Relaxed structures: CdSnO3

The crystal structure of CdSnO3 was changed from Cm to R-3 or Pnma. The composition was held, and the atoms and the lattice relaxed within each structure's symmetry.

CdSnO3 (Cm), unstable to distortion according to a learned potential, relaxed in PBE (VASP):
{"group": "Cm", "cell": {"a": 14.339, "b": 3.263, "c": 5.608, "beta": 90.72}, "sites": [["Cd", "2a", 0.0481, 0, 0.8419], ["Cd", "2a", 0.312, 0, 0.7818], ["O", "2a", 0.0382, 0.5, 0.1517], ["O", "2a", 0.1345, 0, 0.5196], ["O", "2a", 0.1981, 0, 0.0632], ["O", "2a", 0.3033, 0.5, 0.4696], ["O", "2a", 0.3943, 0.5, 0.9868], ["O", "2a", 0.4564, 0, 0.559], ["Sn", "2a", 0.1748, 0.5, 0.3009], ["Sn", "2a", 0.4404, 0.5, 0.3255]]}
